Relaxed structures: ScGaN2

Films of ScGaN2 with (11-20) faces were cut to different thicknesses. Each has the bulk's composition, and bare surfaces. The in-plane lattice was held at the bulk's, and all atoms relaxed.

The (11-20) surface of ScGaN2 (P3m1), 5.1 Å film, relaxed in PBE (VASP):
12
Lattice="5.3129 0 0 0 5.8734 0 0 0 16.391" pbc="T T F"
Sc 2.713 2.983 6.452
N 3.358 4.9 6.474
N 0.689 3 6.606
Ga 5.19 4.69 6.791
Sc 2.721 0.016 8.195
N 0.562 0.056 8.195
Ga 0.027 1.993 8.195
N 3.341 2.029 8.195
Ga 5.19 4.69 9.6
N 0.689 3 9.785
Sc 2.713 2.983 9.939
N 3.358 4.9 9.917

The (11-20) surface of ScGaN2 (P3m1), 6.8 Å film, relaxed in PBE (VASP):
16
Lattice="5.3129 0 0 0 5.8734 0 0 0 18.0865" pbc="T T F"
Sc 2.717 2.974 6.411
N 3.365 4.874 6.498
N 0.709 3.017 6.657
Ga 5.184 4.687 6.904
Ga 0.003 1.965 8.134
N 3.339 2.004 8.118
N 0.563 0.042 8.229
Sc 2.715 0.014 8.174
N 0.563 2.979 9.858
Sc 2.715 2.95 9.913
Ga 0.003 4.902 9.953
N 3.339 4.941 9.968
Ga 5.184 1.75 11.182
N 0.709 0.081 11.429
N 3.365 1.938 11.588
Sc 2.717 0.037 11.676

The (11-20) surface of ScGaN2 (P3m1), 8.5 Å film, relaxed in PBE (VASP):
20
Lattice="5.3129 0 0 0 5.8734 0 0 0 19.7819" pbc="T T F"
Sc 2.719 2.963 6.406
N 3.382 4.867 6.451
N 0.726 3.011 6.7
Ga 5.189 4.675 6.898
Sc 2.711 0.009 8.12
N 3.339 1.996 8.119
N 0.562 0.041 8.242
Ga 0.004 1.977 8.209
N 0.548 2.95 9.891
Sc 2.718 2.95 9.891
N 3.319 4.937 9.891
Ga 5.295 4.903 9.891
N 0.562 0.041 11.54
Ga 0.004 1.977 11.572
Sc 2.711 0.009 11.661
N 3.339 1.996 11.663
Ga 5.189 4.675 12.884
N 0.726 3.011 13.082
N 3.382 4.867 13.331
Sc 2.719 2.963 13.376

The (11-20) surface of ScGaN2 (P3m1), 10.2 Å film, relaxed in PBE (VASP):
24
Lattice="5.3129 0 0 0 5.8734 0 0 0 21.4774" pbc="T T F"
Sc 2.728 2.959 6.391
N 3.395 4.859 6.451
N 0.745 3.015 6.729
Ga 5.196 4.674 6.927
Sc 2.711 0.002 8.115
N 3.353 1.983 8.092
Ga 0.009 1.964 8.215
N 0.565 0.036 8.27
Sc 2.707 2.951 9.843
N 0.546 2.957 9.91
N 3.31 4.931 9.888
Ga 5.285 4.909 9.952
Ga 5.285 1.973 11.526
N 0.546 0.021 11.568
Sc 2.707 0.014 11.635
N 3.31 1.994 11.589
N 0.565 2.973 13.208
Ga 0.009 4.901 13.263
Sc 2.711 2.938 13.363
N 3.353 4.92 13.385
Ga 5.196 1.737 14.55
N 0.745 0.079 14.749
N 3.395 1.922 15.026
Sc 2.728 0.022 15.086
